Relaxed structures: Mg2BiVO6

One point defect at a time was put into Mg2BiVO6: V vacancy; Bi-on-V antisite. The perfect cell has 40 atoms. Its lattice was held, and the atoms relaxed.

Mg2BiVO6 (Pnma), relaxed in PBE (VASP):
{"group": "Pnma", "cell": {"a": 12.423, "b": 5.508, "c": 7.991}, "sites": [["Bi", "4c", 0.0914, 0.75, 0.0136], ["Mg", "4c", 0.085, 0.25, 0.3001], ["Mg", "4c", 0.0951, 0.25, 0.6865], ["O", "4c", 0.2055, 0.25, 0.1311], ["O", "4c", 0.2421, 0.25, 0.7869], ["O", "8d", 0.0077, 0.0025, 0.8281], ["O", "8d", 0.1184, 0.0094, 0.4921], ["V", "4c", 0.1987, 0.75, 0.4787]]}

A neutral V vacancy in Mg2BiVO6 (Pnma), 40-atom cell, spin-polarized, relaxed in PBE (VASP):
39
Lattice="0 5.5079 0 0 0 7.9905 12.4232 0 0" pbc="T T T"
O 7.669 0.504 0.02
Bi 1.019 3.996 0.013
O 8.279 1.932 0.092
O 9.642 4.336 0.271
O 2.642 1.452 1.108
O 12.252 2.674 1.339
O 12.363 5.409 1.279
Mg 4.93 4.128 1.473
O 9.363 4.138 1.597
Mg 7.238 1.393 1.697
Mg 0.996 1.331 2.25
O 3.105 4.047 2.323
Mg 11.208 4.092 2.325
O 5.999 0.004 2.593
O 6.078 2.794 2.591
O 8.652 1.165 3.123
O 11.184 0.008 3.842
Bi 7.343 4.195 3.774
O 1.699 0.382 3.886
O 10.749 2.862 3.944
V 2.441 4.298 3.861
V 10.026 1.288 4.119
Bi 5.062 1.422 4.11
O 1.157 3.131 4.175
O 3.681 4.195 5.021
Mg 11.886 4.037 5.157
O 6.336 0.034 5.299
O 6.391 2.779 5.331
Mg 1.125 1.43 5.533
O 9.462 1.118 5.721
Mg 7.522 1.385 6.292
O 2.941 1.514 6.342
Mg 5.209 4.141 6.366
O 0.052 5.429 6.489
O 12.291 2.659 6.583
Bi 11.028 1.193 7.806
V 3.766 1.404 7.827
O 4.874 2.766 7.909
O 4.643 5.403 7.874

A neutral Bi-on-V antisite in Mg2BiVO6 (Pnma), 40-atom cell, relaxed in PBE (VASP):
40
Lattice="0 5.5079 0 0 0 7.9905 12.4232 0 0" pbc="T T T"
O 7.967 0.597 0.095
Bi 1.162 4.164 0.155
Bi 8.684 4.232 0.165
O 2.439 1.207 0.935
O 12.318 2.741 1.368
O 12.244 5.456 1.376
Mg 5.05 4.143 1.477
Mg 7.211 1.494 1.684
O 9.255 3.987 2.058
O 3.24 4.154 2.311
Mg 0.996 1.306 2.378
Mg 11.204 4.085 2.525
O 6.149 0.003 2.61
O 6.068 2.805 2.659
O 8.756 1.357 2.98
V 2.467 4.077 3.817
O 1.556 2.587 3.874
Bi 7.34 4.171 3.886
O 1.381 5.445 3.916
Bi 5.013 1.38 4.126
O 11.03 2.726 4.075
O 10.896 5.396 4.108
V 9.948 1.353 4.189
O 3.616 4.11 5.067
O 6.193 2.761 5.346
O 6.27 0.041 5.404
Mg 1.272 1.318 5.457
Mg 11.568 4.103 5.533
O 9.152 1.415 5.694
O 3.12 1.246 6.196
Mg 5.125 4.145 6.422
Mg 7.287 1.496 6.45
O 0.207 0.004 6.602
O 0.281 2.72 6.583
O 10.286 3.828 7.047
V 3.709 1.341 7.792
Bi 11.361 1.438 7.798
O 4.455 2.896 7.936
O 4.872 0.042 7.969
O 7.088 2.996 7.981
